Crystal record: Hg5Se2Te3 (Imm2)

The starting structure is that of HgTe (F-43m), with 2/5 of the Te replaced by Se in one ordered arrangement.

VASP relaxed the cell in PBE, with PBE PAW potentials (Se, Te, Hg), a 450 eV cutoff, Gaussian smearing of 0.02 eV. A copy was also relaxed with the machine-learned potential PET-OMat-S.

Computing times, on virtual CPUs of a shared server
Method | k-points | One run
PBE (VASP) | 6×6×6 | 5.4 min on 2 CPUs
PET-OMat-S | n/a | under 1 s on 1 CPU
One run is the wall time to compute the 10-atom cell from scratch, at fixed geometry with those k-points, plus any analysis of its bands, orbitals and charges, which differs between methods.

Property | PBE | PET-OMat-S
Formation energy (eV/atom) | −0.174 | −0.170
Volume per atom (Å³) | 34.35 | 34.41
Bulk modulus (GPa) | 37 | 37
Highest TO phonon at Γ (cm⁻¹) | 156 | 155

It has no band gap in PBE. The force field Stillinger-Weber disagrees on the highest TO phonon at Γ, giving 205 cm⁻¹.

At 0 K, PBE finds no imaginary vibration at the zone centre.

The crystal is orthorhombic (Imm2). Its primitive cell in POSCAR format:
Hg5Se2Te3
1.0
-4.607 0 0
0 0 -6.4803
2.3035 -11.5057 -3.2401
Se Te Hg
2 3 5
Direct
0.9028 0.8445 0.8056
0.0972 0.6501 0.1944
0.2991 0.4522 0.5982
0.7009 0.0504 0.4018
0.5 0.2531 0
0.3987 0.6142 0.7975
0.8074 0.1835 0.6149
0.1926 0.7984 0.3851
0.6013 0.4117 0.2025
0 0.9919 0